Computed properties of Ti2SiTe6 (C2/m)

The starting structure is that of TiTe2 (P-3m1), with 1/3 of the Ti replaced by Si in one ordered arrangement.

Method
GPAW relaxed the cell in PBE, with GPAW's PBE PAW data sets, plane waves to 550 eV, Gaussian smearing of 0.1 eV. A copy was also relaxed with the machine-learned potential PET-OMat-S.

Computing times, on virtual CPUs of a shared server
Method | k-points | One run
PBE (GPAW) | 9×5×9 | 5.1 min on 8 CPUs
PET-OMat-S | n/a | under 1 s on 1 CPU
One run is the wall time to compute the 9-atom cell from scratch, at fixed geometry with those k-points, plus any analysis of its bands, orbitals and charges, which differs between methods.

The density of states is a broadened average over interpolated bands, and can be 20% or more from the value at the Fermi level itself.

Structure
The crystal is monoclinic (C2/m). Its primitive cell in JSON:
{"lattice_angstrom": [[0.0, 3.739, 0.0], [-0.0556, 0.0, 6.701], [10.1354, -1.8695, -0.088]], "species": ["Si", "Ti", "Ti", "Te", "Te", "Te", "Te", "Te", "Te"], "fractional": [[0.0, 0.0, 0.0], [0.6736, 0.0028, 0.3472], [0.3264, 0.9972, 0.6528], [0.5582, 0.7664, 0.1164], [0.4418, 0.2336, 0.8836], [0.2202, 0.7338, 0.4404], [0.1125, 0.2433, 0.225], [0.8875, 0.7567, 0.775], [0.7798, 0.2662, 0.5596]]}

Properties
Formation energy (eV/atom): PBE gives −0.442, PET-OMat-S gives −0.457
Volume per atom (Å³): PBE gives 28.21, PET-OMat-S gives 28.80
Bulk modulus (GPa): PET-OMat-S gives 19
Density of states at E_F (states/eV per atom): PBE gives 0.48

It has no band gap in PBE, and the states at the Fermi level are mainly Ti d and Te p.

Stability
At 0 K, PET-OMat-S finds no imaginary vibration in a supercell of 72 atoms.